Crystal record: Ir2GaSb (P-6m2)

The starting structure is that of SnCu (P6_3/mmc), with Sn replaced by equal parts of Ga and Sb and Cu replaced by Ir in one ordered arrangement.

We optimised the atoms and lattice with plane-wave PBE in VASP, keeping the symmetry. For comparison we relaxed it with the machine-learned potential PET-MAD-S 1.6.

Computing times, on virtual CPUs of a shared server
Method | k-points | One run
PBE (VASP) | 11×11×7 | 38 s on 1 CPU
SCAN (VASP) | 11×11×7 | 3.6 min on 1 CPU
PET-MAD-S 1.6 | n/a | under 1 s on 1 CPU
One run is the wall time to compute the 4-atom cell from scratch, at fixed geometry with those k-points, plus any analysis of its bands, orbitals and charges, which differs between methods.

A machine-learned potential finds that this structure, once disturbed, distorts and gains at least 7 meV per atom. The density of states is a broadened average over interpolated bands, and can be 20% or more from the value at the Fermi level itself. The k-mesh alone can make changes of about 3% in the density of states, so its trend here is hardly resolved.

The crystal is hexagonal (P-6m2). Its primitive cell in JSON:
{"lattice_angstrom": [[1.9514, 3.3799, 0.0], [1.9514, -3.3799, 0.0], [0.0, 0.0, -5.5652]], "species": ["Ga", "Sb", "Ir", "Ir"], "fractional": [[0.3333, 0.6667, 0.5], [0.0, 0.0, 0.0], [0.6667, 0.3333, 0.7395], [0.6667, 0.3333, 0.2605]]}

At 0 K, PBE finds no imaginary vibration at the zone centre, though PET-MAD-S 1.6 finds it unstable, with imaginary vibration in a supercell of 32 atoms (down to 50i cm⁻¹).

Formation energy (eV/atom): PBE gives −0.227, PET-MAD-S 1.6 gives −0.238
Volume per atom (Å³): PBE gives 18.35, PET-MAD-S 1.6 gives 17.91
Bulk modulus (GPa): PBE gives 165, PET-MAD-S 1.6 gives 159
Density of states at E_F (states/eV per atom): PBE gives 0.40

It has no band gap in PBE, and the states at the Fermi level are mainly Ir d. Local-orbital PBE in the program SIESTA disagrees on the formation energy, giving −0.102 eV/atom.